Relaxed structures: Au3Cu

The amount of Hf in Au3Cu was varied, by putting it in place of one Au atom in cells of 36, 16 and 8 atoms. In each cell the atoms and the lattice relaxed.

Hf substituting for Au in Au3Cu (Pm-3m), 3.7% Hf, relaxed in r2SCAN (our DFT code):
36
Lattice="-0.0006 -7.9945 4.0315 4.0333 0.0051 8.0726 -8.0409 3.9915 -0.0103" pbc="T T T"
Au 0.013 -2.053 2.013
Au -4.017 -1.998 2.014
Au -5.989 -0.01 2.008
Au -1.928 -0.021 2.022
Au -3.983 1.987 1.994
Au -1.946 -5.999 4.03
Cu -4.026 -4.004 4.039
Cu 0.004 -3.966 4.008
Au -6.066 -2.008 4.032
Au -2.043 -2.002 4.037
Cu -4.016 -0.002 4.028
Au -5.99 1.998 4.019
Cu 0.004 -0.029 4.058
Hf 0.004 -5.995 6.049
Au -6.071 -4.016 6.042
Au -1.962 -3.982 6.045
Au 1.936 -3.975 6.044
Au -2.044 0.006 6.048
Au 2.034 0.009 6.049
Au -4.015 1.994 6.041
Au -4.05 -1.991 6.062
Au -0.005 -1.943 6.053
Cu -4.008 -3.995 8.048
Cu -4 3.976 8.027
Au -1.968 -5.991 8.055
Au 1.953 -5.991 8.067
Cu 0.001 -3.975 8.102
Au -2.009 -1.992 8.061
Au 2.021 -1.995 8.069
Cu -4.029 0.001 8.055
Cu 0.029 -0.001 8.073
Au -1.991 1.992 8.067
Au -4.001 -1.986 10.04
Au 0.001 -6.008 10.12
Au -2 -3.997 10.08
Au 2.008 -3.999 10.089

Hf substituting for Au in Au3Cu (Pm-3m), 3.7% Hf, relaxed in PBEsol (our DFT code):
36
Lattice="-0.0037 -7.9214 3.9792 4.0072 0.0083 7.9713 -8.0007 3.9556 -0.0027" pbc="T T T"
Au -4 -1.981 1.989
Au 0.01 -2.015 1.986
Au -5.973 -0.009 1.988
Au -1.939 -0.017 1.996
Au -3.975 1.965 1.976
Au -1.962 -5.943 3.979
Cu -4.006 -3.966 3.987
Cu 0 -3.932 3.959
Au -6.021 -1.988 3.988
Au -2.027 -1.982 3.985
Cu -3.999 -0.001 3.982
Cu 0.002 -0.025 4.007
Au -5.972 1.981 3.979
Hf -0.001 -5.939 5.973
Au -6.029 -3.975 5.972
Au -1.973 -3.948 5.971
Au 1.941 -3.94 5.97
Au -4.023 -1.966 5.987
Au -0.008 -1.942 5.98
Au -2.025 0.008 5.975
Au 2.014 0.01 5.976
Au -3.999 1.98 5.974
Cu -3.987 3.946 7.937
Au -1.981 -5.935 7.954
Au 1.96 -5.936 7.966
Cu -3.996 -3.957 7.955
Cu -0.004 -3.939 7.997
Au -2.005 -1.972 7.966
Au 2.005 -1.974 7.969
Cu -4.009 0.004 7.962
Cu 0.018 0.003 7.972
Au -1.986 1.979 7.969
Au -3.988 -1.967 9.94
Au -0.007 -5.947 9.974
Au -1.998 -3.957 9.957
Au 1.995 -3.958 9.962

Hf substituting for Au in Au3Cu (Pm-3m), 3.7% Hf, relaxed in HSE06 (our DFT code):
36
Lattice="-0.0066 -7.9983 4.0371 4.0522 0.0081 8.0838 -8.0923 3.9915 -0.0019" pbc="T T T"
Au -4.046 -1.998 2.024
Au 0.012 -2.032 2.007
Au -6.042 -0.011 2.016
Au -1.95 -0.02 2.029
Au -4.015 1.98 2.006
Au -1.976 -6.002 4.038
Cu -4.054 -4.007 4.048
Cu -0.003 -3.959 4.004
Au -6.104 -2.011 4.047
Au -2.053 -2.003 4.045
Cu -4.046 -0.002 4.039
Au -6.04 1.998 4.033
Cu 0.002 -0.037 4.076
Hf -0.004 -5.997 6.058
Au -6.109 -4.017 6.059
Au -1.99 -3.986 6.056
Au 1.95 -3.976 6.051
Au -4.078 -1.985 6.072
Au -0.012 -1.964 6.073
Au -2.051 0.007 6.062
Au 2.034 0.008 6.058
Au -4.047 1.993 6.054
Cu -4.035 3.97 8.039
Au -1.995 -5.992 8.068
Au 1.969 -5.992 8.079
Cu -4.046 -3.996 8.067
Cu -0.005 -3.966 8.123
Au -2.036 -1.993 8.082
Au 2.026 -1.994 8.082
Cu -4.058 0.002 8.076
Cu 0.018 0.001 8.085
Au -2.004 1.996 8.08
Au -0.009 -6.003 10.118
Au -2.024 -3.997 10.099
Au 2.018 -3.997 10.106
Au -4.039 -1.992 10.081

Hf substituting for Au in Au3Cu (Pm-3m), 8.33% Hf, relaxed in r2SCAN (our DFT code):
{"group": "I4/mmm", "cell": {"a": 8.13, "c": 7.927}, "sites": [["Au", "2b", 0, 0, 0.5], ["Au", "4c", 0, 0.5, 0], ["Au", "16n", 0, 0.2494, 0.2424], ["Cu", "8h", 0.2465, 0.2465, 0.5], ["Hf", "2a", 0, 0, 0]]}

Hf substituting for Au in Au3Cu (Pm-3m), 8.33% Hf, relaxed in PBEsol (our DFT code):
{"group": "I4/mmm", "cell": {"a": 8.005, "c": 7.957}, "sites": [["Au", "2b", 0, 0, 0.5], ["Au", "4c", 0, 0.5, 0], ["Au", "16n", 0, 0.2497, 0.244], ["Cu", "8h", 0.2467, 0.2467, 0.5], ["Hf", "2a", 0, 0, 0]]}

Hf substituting for Au in Au3Cu (Pm-3m), 8.33% Hf, relaxed in HSE06 (our DFT code):
{"group": "I4/mmm", "cell": {"a": 8.128, "c": 8.001}, "sites": [["Au", "2b", 0, 0, 0.5], ["Au", "4c", 0, 0.5, 0], ["Au", "16n", 0, 0.2496, 0.2423], ["Cu", "8h", 0.2455, 0.2455, 0.5], ["Hf", "2a", 0, 0, 0]]}

Hf substituting for Au in Au3Cu (Pm-3m), 16.7% Hf, relaxed in r2SCAN (our DFT code) (doubtful):
{"group": "I4/mmm", "cell": {"a": 5.827, "c": 7.832}, "sites": [["Au", "2a", 0, 0, 0], ["Au", "8f", 0.25, 0.25, 0.25], ["Cu", "4c", 0, 0.5, 0], ["Hf", "2b", 0, 0, 0.5]]}

Hf substituting for Au in Au3Cu (Pm-3m), 16.7% Hf, relaxed in PBEsol (our DFT code):
{"group": "I4/mmm", "cell": {"a": 5.764, "c": 7.814}, "sites": [["Au", "2a", 0, 0, 0], ["Au", "8f", 0.25, 0.25, 0.25], ["Cu", "4c", 0, 0.5, 0], ["Hf", "2b", 0, 0, 0.5]]}

Hf substituting for Au in Au3Cu (Pm-3m), 16.7% Hf, relaxed in MS-B86bl (VASP):
{"group": "I4/mmm", "cell": {"a": 5.771, "c": 7.822}, "sites": [["Au", "2a", 0, 0, 0], ["Au", "8f", 0.25, 0.25, 0.25], ["Cu", "4c", 0, 0.5, 0], ["Hf", "2b", 0, 0, 0.5]]}

Hf substituting for Au in Au3Cu (Pm-3m), 16.7% Hf, relaxed in HSE06 (our DFT code):
{"group": "I4/mmm", "cell": {"a": 5.841, "c": 7.87}, "sites": [["Au", "2a", 0, 0, 0], ["Au", "8f", 0.25, 0.25, 0.25], ["Cu", "4c", 0, 0.5, 0], ["Hf", "2b", 0, 0, 0.5]]}
